Orthorhombic Fe3Pt3Pd2Ni4 from first principles

The starting structure is that of Ni3Fe (Pm-3m), with 1/3 of the Ni replaced by Pt and 2/9 of the Ni replaced by Pd in one ordered arrangement.

We optimised the atoms and lattice with plane-wave PBE in VASP, keeping the symmetry. For comparison we relaxed it with the machine-learned potential PET-OMat-S.

Computing times, on virtual CPUs of a shared server
Method | k-points | One run
PBE (VASP) | 8×8×3 | 5.1 min on 8 CPUs
PET-OMat-S | n/a | under 1 s on 1 CPU
One run is the wall time to compute the 12-atom cell from scratch, at fixed geometry with those k-points, plus any analysis of its bands, orbitals and charges, which differs between methods.

The density of states is a broadened average over interpolated bands, and can be 20% or more from the value at the Fermi level itself. The spins were started parallel, and another order may lie lower.

The crystal is orthorhombic (Pmm2). Its primitive cell in JSON:
{"lattice_angstrom": [[3.7813, 0.0, 0.0], [0.0, 3.7583, 0.0], [0.0, 0.0, 11.1896]], "species": ["Fe", "Fe", "Fe", "Ni", "Ni", "Ni", "Ni", "Pd", "Pd", "Pt", "Pt", "Pt"], "fractional": [[0.0, 0.0, 0.9897], [0.0, 0.0, 0.6854], [0.0, 0.0, 0.3239], [0.0, 0.5, 0.8448], [0.5, 0.0, 0.8451], [0.5, 0.5, 0.9912], [0.5, 0.0, 0.151], [0.0, 0.5, 0.5052], [0.5, 0.5, 0.6864], [0.5, 0.0, 0.5054], [0.0, 0.5, 0.1487], [0.5, 0.5, 0.3232]]}

Property | PBE | PET-OMat-S
Formation energy (eV/atom) | −0.119 | −0.125
Spin moment per atom (μB) | 1.15 | n/a
Volume per atom (Å³) | 13.25 | 13.14
Bulk modulus (GPa) | n/a | 80
Density of states within 0.4 eV of E_F (states/eV per atom) | 0.97 | n/a

It has no band gap in PBE, and the states at the Fermi level are mainly Ni d and Fe d. The force field EAM disagrees on the bulk modulus, giving 179 GPa.

At 0 K, PET-OMat-S finds no imaginary vibration in a supercell of 48 atoms.